Relaxed structures: Ir2SnPb3

Shear strain was applied to Ir2SnPb3 between [001] and [110]. The strain is the decrease of the right angle between them, in hundredths of a radian. Only the atoms relaxed in the strained cells.

Ir2SnPb3 (Pn-3m), relaxed in LDA (GPAW):
{"group": "Pn-3m", "origin": 2, "cell": {"a": 6.476}, "sites": [["Ir", "4c", 0, 0, 0.5], ["Pb", "6d", 0.25, 0.25, 0.75], ["Sn", "2a", 0.25, 0.25, 0.25]]}

Ir2SnPb3 (Pn-3m), relaxed in GAM (VASP):
{"group": "Pn-3m", "origin": 2, "cell": {"a": 6.739}, "sites": [["Ir", "4c", 0, 0, 0.5], ["Pb", "6d", 0.25, 0.25, 0.75], ["Sn", "2a", 0.25, 0.25, 0.25]]}

Ir2SnPb3 (Pn-3m), relaxed in r2SCAN+SOC (our DFT code):
{"group": "Pn-3m", "origin": 2, "cell": {"a": 6.562}, "sites": [["Ir", "4c", 0, 0, 0.5], ["Pb", "6d", 0.25, 0.25, 0.75], ["Sn", "2a", 0.25, 0.25, 0.25]]}

Ir2SnPb3 (Pn-3m), relaxed in r2SCANh (our DFT code):
{"group": "Pn-3m", "origin": 2, "cell": {"a": 6.538}, "sites": [["Ir", "4c", 0, 0, 0.5], ["Pb", "6d", 0.25, 0.25, 0.75], ["Sn", "2a", 0.25, 0.25, 0.25]]}

Ir2SnPb3 (Pn-3m), relaxed in optB88-vdW (SIESTA):
{"group": "Pn-3m", "origin": 2, "cell": {"a": 6.682}, "sites": [["Ir", "4c", 0, 0, 0.5], ["Pb", "6d", 0.25, 0.25, 0.75], ["Sn", "2a", 0.25, 0.25, 0.25]]}

Ir2SnPb3 (Pn-3m), +1.5% shear strain between [001] and [110], relaxed in r2SCAN (our DFT code):
{"group": "C2/m", "cell": {"a": 9.306, "b": 9.306, "c": 6.58, "beta": 90.86}, "sites": [["Ir", "2c", 0, 0, 0.5], ["Ir", "2d", 0, 0.5, 0.5], ["Ir", "4e", 0.25, 0.25, 0], ["Pb", "4i", 0.249, 0, 0.2499], ["Pb", "8j", 0.0015, 0.2503, 0.2501], ["Sn", "4i", 0.2484, 0.5, 0.2497]]}

Ir2SnPb3 (Pn-3m), +1.5% shear strain between [001] and [110], relaxed in PBEsol (our DFT code):
{"group": "C2/m", "cell": {"a": 9.255, "b": 9.255, "c": 6.545, "beta": 90.86}, "sites": [["Ir", "2c", 0, 0, 0.5], ["Ir", "2d", 0, 0.5, 0.5], ["Ir", "4e", 0.25, 0.25, 0], ["Pb", "4i", 0.2489, 0, 0.2498], ["Pb", "8j", 0.0014, 0.2503, 0.2501], ["Sn", "4i", 0.2485, 0.5, 0.2498]]}

Ir2SnPb3 (Pn-3m), +1.5% shear strain between [001] and [110], relaxed in r2SCAN+SOC (our DFT code):
{"group": "C2/m", "cell": {"a": 9.28, "b": 9.28, "c": 6.562, "beta": 90.86}, "sites": [["Ir", "2c", 0, 0, 0.5], ["Ir", "2d", 0, 0.5, 0.5], ["Ir", "4e", 0.25, 0.25, 0], ["Pb", "4i", 0.2491, 0, 0.25], ["Pb", "8j", 0.0011, 0.2502, 0.25], ["Sn", "4i", 0.2495, 0.5, 0.25]]}

Ir2SnPb3 (Pn-3m), +1.5% shear strain between [001] and [110], relaxed in r2SCANh (our DFT code):
{"group": "C2/m", "cell": {"a": 9.246, "b": 9.246, "c": 6.538, "beta": 90.86}, "sites": [["Ir", "2c", 0, 0, 0.5], ["Ir", "2d", 0, 0.5, 0.5], ["Ir", "4e", 0.25, 0.25, 0], ["Pb", "4i", 0.2495, 0, 0.25], ["Pb", "8j", 0.0007, 0.2503, 0.25], ["Sn", "4i", 0.2499, 0, 0.7501]]}

Ir2SnPb3 (Pn-3m), +1.5% shear strain between [001] and [110], relaxed in optB88-vdW (SIESTA):
{"group": "C2/m", "cell": {"a": 9.45, "b": 9.449, "c": 6.682, "beta": 90.86}, "sites": [["Ir", "2c", 0, 0, 0.5], ["Ir", "2d", 0, 0.5, 0.5], ["Ir", "4e", 0.25, 0.25, 0], ["Pb", "4i", 0.2488, 0, 0.25], ["Pb", "8j", 0.0015, 0.2503, 0.25], ["Sn", "4i", 0.2497, 0.5, 0.25]]}

Ir2SnPb3 (Pn-3m), +3% shear strain between [001] and [110], relaxed in r2SCAN (our DFT code):
{"group": "C2/m", "cell": {"a": 9.307, "b": 9.306, "c": 6.581, "beta": 91.72}, "sites": [["Ir", "2c", 0, 0, 0.5], ["Ir", "2d", 0, 0.5, 0.5], ["Ir", "4e", 0.25, 0.25, 0], ["Pb", "4i", 0.2475, 0, 0.2501], ["Pb", "8j", 0.0032, 0.2508, 0.25], ["Sn", "4i", 0.2475, 0.5, 0.2501]]}

Ir2SnPb3 (Pn-3m), +3% shear strain between [001] and [110], relaxed in PBEsol (our DFT code):
{"group": "C2/m", "cell": {"a": 9.256, "b": 9.255, "c": 6.545, "beta": 91.72}, "sites": [["Ir", "2c", 0, 0, 0.5], ["Ir", "2d", 0, 0.5, 0.5], ["Ir", "4e", 0.25, 0.25, 0], ["Pb", "4i", 0.2475, 0, 0.2501], ["Pb", "8j", 0.0031, 0.2506, 0.25], ["Sn", "4i", 0.2476, 0.5, 0.2501]]}

Ir2SnPb3 (Pn-3m), +3% shear strain between [001] and [110], relaxed in r2SCAN+SOC (our DFT code):
{"group": "C2/m", "cell": {"a": 9.281, "b": 9.28, "c": 6.562, "beta": 91.72}, "sites": [["Ir", "2c", 0, 0, 0.5], ["Ir", "2d", 0, 0.5, 0.5], ["Ir", "4e", 0.25, 0.25, 0], ["Pb", "4i", 0.2481, 0, 0.2499], ["Pb", "8j", 0.0023, 0.2504, 0.2501], ["Sn", "4i", 0.249, 0.5, 0.2499]]}

Ir2SnPb3 (Pn-3m), +3% shear strain between [001] and [110], relaxed in HSE06 (our DFT code):
{"group": "C2/m", "cell": {"a": 9.244, "b": 9.243, "c": 6.537, "beta": 91.72}, "sites": [["Ir", "2c", 0, 0, 0.5], ["Ir", "2d", 0, 0.5, 0.5], ["Ir", "4e", 0.25, 0.25, 0], ["Pb", "4i", 0.2477, 0, 0.2488], ["Pb", "8j", 0.0031, 0.2508, 0.2512], ["Sn", "4i", 0.2492, 0, 0.7506]]}

Ir2SnPb3 (Pn-3m), +3% shear strain between [001] and [110], relaxed in optB88-vdW (SIESTA):
{"group": "C2/m", "cell": {"a": 9.45, "b": 9.449, "c": 6.682, "beta": 91.72}, "sites": [["Ir", "2c", 0, 0, 0.5], ["Ir", "2d", 0, 0.5, 0.5], ["Ir", "4e", 0.25, 0.25, 0], ["Pb", "4i", 0.2477, 0, 0.25], ["Pb", "8j", 0.003, 0.2507, 0.25], ["Sn", "4i", 0.2489, 0.5, 0.25]]}

Ir2SnPb3 (Pn-3m), +4.5% shear strain between [001] and [110], relaxed in r2SCAN (our DFT code):
{"group": "C2/m", "cell": {"a": 9.308, "b": 9.306, "c": 6.582, "beta": 92.58}, "sites": [["Ir", "2c", 0, 0, 0.5], ["Ir", "2d", 0, 0.5, 0.5], ["Ir", "4e", 0.25, 0.25, 0], ["Pb", "4i", 0.2467, 0, 0.2501], ["Pb", "8j", 0.0042, 0.251, 0.25], ["Sn", "4i", 0.2474, 0.5, 0.25]]}

Ir2SnPb3 (Pn-3m), +4.5% shear strain between [001] and [110], relaxed in PBEsol (our DFT code):
{"group": "C2/m", "cell": {"a": 9.257, "b": 9.255, "c": 6.546, "beta": 92.58}, "sites": [["Ir", "2c", 0, 0, 0.5], ["Ir", "2d", 0, 0.5, 0.5], ["Ir", "4e", 0.25, 0.25, 0], ["Pb", "4i", 0.2466, 0, 0.2501], ["Pb", "8j", 0.0042, 0.2508, 0.25], ["Sn", "4i", 0.2475, 0.5, 0.25]]}

Ir2SnPb3 (Pn-3m), +4.5% shear strain between [001] and [110], relaxed in LDA (GPAW):
{"group": "C2/m", "cell": {"a": 9.16, "b": 9.158, "c": 6.477, "beta": 92.58}, "sites": [["Ir", "2c", 0, 0, 0.5], ["Ir", "2d", 0, 0.5, 0.5], ["Ir", "4e", 0.25, 0.25, 0], ["Pb", "4i", 0.2464, 0, 0.25], ["Pb", "8j", 0.0044, 0.2508, 0.2501], ["Sn", "4i", 0.2472, 0.5, 0.2499]]}

Ir2SnPb3 (Pn-3m), +4.5% shear strain between [001] and [110], relaxed in GAM (VASP):
{"group": "C2/m", "cell": {"a": 9.533, "b": 9.531, "c": 6.741, "beta": 92.58}, "sites": [["Ir", "2c", 0, 0, 0.5], ["Ir", "2d", 0, 0.5, 0.5], ["Ir", "4e", 0.25, 0.25, 0], ["Pb", "4i", 0.247, 0, 0.2504], ["Pb", "8j", 0.0038, 0.2509, 0.2498], ["Sn", "4i", 0.2478, 0.5, 0.2503]]}

Ir2SnPb3 (Pn-3m), +4.5% shear strain between [001] and [110], relaxed in r2SCAN+SOC (our DFT code):
{"group": "C2/m", "cell": {"a": 9.282, "b": 9.28, "c": 6.563, "beta": 92.58}, "sites": [["Ir", "2c", 0, 0, 0.5], ["Ir", "2d", 0, 0.5, 0.5], ["Ir", "4e", 0.25, 0.25, 0], ["Pb", "4i", 0.247, 0, 0.2499], ["Pb", "8j", 0.0036, 0.2507, 0.2503], ["Sn", "4i", 0.2483, 0.5, 0.2495]]}

Ir2SnPb3 (Pn-3m), +4.5% shear strain between [001] and [110], relaxed in HSE06 (our DFT code):
{"group": "C2/m", "cell": {"a": 9.246, "b": 9.243, "c": 6.538, "beta": 92.58}, "sites": [["Ir", "2c", 0, 0, 0.5], ["Ir", "2d", 0, 0.5, 0.5], ["Ir", "4e", 0.25, 0.25, 0], ["Pb", "4i", 0.2471, 0, 0.2492], ["Pb", "8j", 0.0037, 0.2508, 0.2507], ["Sn", "4i", 0.2496, 0.5, 0.2492]]}

Ir2SnPb3 (Pn-3m), +4.5% shear strain between [001] and [110], relaxed in optB88-vdW (SIESTA):
{"group": "C2/m", "cell": {"a": 9.452, "b": 9.449, "c": 6.683, "beta": 92.58}, "sites": [["Ir", "2c", 0, 0, 0.5], ["Ir", "2d", 0, 0.5, 0.5], ["Ir", "4e", 0.25, 0.25, 0], ["Pb", "4i", 0.2467, 0, 0.2504], ["Pb", "8j", 0.0043, 0.2511, 0.2499], ["Sn", "4i", 0.2491, 0.5, 0.2499]]}
